Relaxed structures: CdZn2S2Te

The amount of Cu in CdZn2S2Te was varied, by putting it in place of one Zn atom in cells of 30 and 12 atoms. In each cell the atoms and the lattice relaxed.

CdZn2S2Te (Imm2), relaxed in PBEsol:
{"group": "Imm2", "cell": {"a": 4.014, "b": 12.331, "c": 5.691}, "sites": [["Cd", "2b", 0, 0.5, 0.0474], ["S", "4d", 0, 0.3202, 0.2619], ["Te", "2a", 0, 0, 0.2146], ["Zn", "4d", 0, 0.1833, 0.9822]]}

Cu substituting for Zn in CdZn2S2Te (Imm2), 10% Cu, relaxed in r2SCAN:
30
Lattice="5.909 -6.2152 -2.9056 -5.9078 -6.2163 2.911 -7.879 0.0033 -5.8193" pbc="T T T"
S -3.944 -8.448 -7.328
S -3.936 -3.934 -7.302
Cd -3.953 -6.173 -6.159
Cd -0.013 -6.244 -6.148
Zn -7.911 -10.135 -5.689
Zn -7.853 -2.286 -5.696
S -5.91 -10.192 -4.416
S -5.894 -2.247 -4.432
Te 1.973 -6.203 -4.154
Te -9.848 -6.284 -4.087
Te -5.924 -6.22 -4.141
Te -1.988 -6.21 -4.139
Cu -9.846 -8.509 -2.761
Zn -5.928 -8.516 -2.785
Zn -1.972 -8.507 -2.814
Zn 1.969 -8.49 -2.813
Zn -9.856 -3.957 -2.843
Zn -5.926 -3.902 -2.827
Zn -1.957 -3.893 -2.824
Zn 2.014 -3.918 -2.783
S -7.891 -8.466 -1.527
S -3.934 -8.453 -1.503
S -0.003 -8.453 -1.505
S -7.889 -3.987 -1.507
S -3.941 -3.96 -1.522
S 0.009 -3.965 -1.511
Cd -7.859 -6.256 -0.328
Cd -3.884 -6.196 -0.312
Cd -0.044 -6.199 -0.301
Te -5.877 -6.212 1.674

Cu substituting for Zn in CdZn2S2Te (Imm2), 10% Cu, relaxed in PBEsol:
30
Lattice="5.8437 -6.1557 -2.8915 -5.843 -6.1569 2.8959 -7.7928 0.0026 -5.791" pbc="T T T"
S -3.9 -8.366 -7.291
S -3.894 -3.893 -7.255
Cd -0.018 -6.186 -6.119
Cd -3.911 -6.118 -6.135
Zn -7.825 -10.039 -5.662
Zn -7.766 -2.265 -5.668
S -5.845 -10.1 -4.393
S -5.817 -2.221 -4.418
Te -9.739 -6.237 -4.061
Te -5.858 -6.161 -4.124
Te -1.971 -6.148 -4.12
Te 1.95 -6.142 -4.135
Zn -5.864 -8.433 -2.772
Zn -1.951 -8.425 -2.801
Zn 1.946 -8.409 -2.801
Zn -9.748 -3.924 -2.831
Zn -5.861 -3.864 -2.816
Zn -1.936 -3.851 -2.812
Zn 1.992 -3.881 -2.77
Cu -9.74 -8.442 -2.749
S -7.817 -8.378 -1.528
S -3.892 -8.366 -1.494
S -0.003 -8.367 -1.495
S -7.802 -3.955 -1.5
S -3.898 -3.927 -1.515
S 0.008 -3.931 -1.504
Cd -7.768 -6.196 -0.326
Cd -3.834 -6.134 -0.309
Cd -0.05 -6.138 -0.299
Te -5.81 -6.152 1.666

Cu substituting for Zn in CdZn2S2Te (Imm2), 25% Cu, spin-polarized, relaxed in r2SCAN:
12
Lattice="-3.8719 0.0088 -5.8623 -3.8673 -0.0114 5.8591 -1.9315 6.1775 2.9191" pbc="T T T"
Cu -5.81 3.914 -2.815
S -3.887 3.949 -1.542
Te -3.878 0.002 -1.247
Zn -7.769 2.284 0.08
Zn -3.835 2.316 0.099
S -5.802 2.229 1.399
S -1.93 2.26 1.437
Cd -1.973 0.004 2.556
Zn -5.798 3.886 3.052
S -3.844 3.933 4.323
Cd -7.702 6.159 5.496
Te -5.796 6.108 7.587

Cu substituting for Zn in CdZn2S2Te (Imm2), 25% Cu, spin-polarized, relaxed in PBEsol:
12
Lattice="-3.8282 0.0077 -5.8303 -3.8238 -0.0118 5.8273 -1.9086 6.1159 2.9034" pbc="T T T"
Cu -5.742 3.866 -2.798
S -3.852 3.915 -1.538
Te -3.838 0.002 -1.243
Zn -7.681 2.258 0.077
Zn -3.791 2.292 0.095
S -5.737 2.202 1.393
S -1.907 2.243 1.437
Cd -1.959 0.004 2.539
Zn -5.732 3.849 3.035
S -3.791 3.897 4.294
Cd -7.607 6.098 5.471
Te -5.726 6.038 7.554
